InB6As7 (Fmm2)

This crystal was modelled from AlB6N7 (Fmm2; itself made from BN by substitution) by replacing Al by In, then replacing N by As.

Method
Structure relaxed by PBE+D3(BJ) in the program VASP.

Computing times, on virtual CPUs of a shared server
Method | k-points | One run
PBE+D3(BJ) (VASP) | 7×7×7 | 2.4 min on 4 CPUs
r2SCAN+D3(BJ) (VASP) | 7×7×7 | 6.2 min on 6 CPUs
One run is the wall time to compute the 14-atom cell from scratch, at fixed geometry with those k-points, plus any analysis of its bands, orbitals and charges, which differs between methods.

A machine-learned potential finds that this structure, once disturbed, distorts and gains at least 447 meV per atom. The density of states is a broadened average over interpolated bands, and can be 20% or more from the value at the Fermi level itself.

Properties
Formation energy (eV/atom): PBE+D3(BJ) gives 0.520
Volume per atom (Å³): PBE+D3(BJ) gives 18.98
Density of states within 0.4 eV of E_F (states/eV per atom): PBE+D3(BJ) gives 0.09

It has no band gap in PBE+D3(BJ), and the states at the Fermi level are mainly As p and B p. The tight-binding model GFN1-xTB disagrees on the volume per atom, giving 17.56 Å³.

Stability
In PBE+D3(BJ) it is unstable against its elements.

Structure
{"space_group": "Fmm2 (No. 42)", "abc_angstrom": [7.118, 24.794, 6.024], "angles": [90, 90, 90], "sites": [["B", "8c", 0, 0.2127, 0.2178], ["B", "8c", 0, 0.3468, 0.2153], ["B", "8c", 0, 0.0774, 0.2117], ["As", "8c", 0, 0.2804, 0.3887], ["As", "8c", 0, 0.145, 0.3897], ["As", "8c", 0, 0.4114, 0.3958], ["As", "4a", 0, 0, 0.3121], ["In", "4a", 0, 0, 0.7168]]}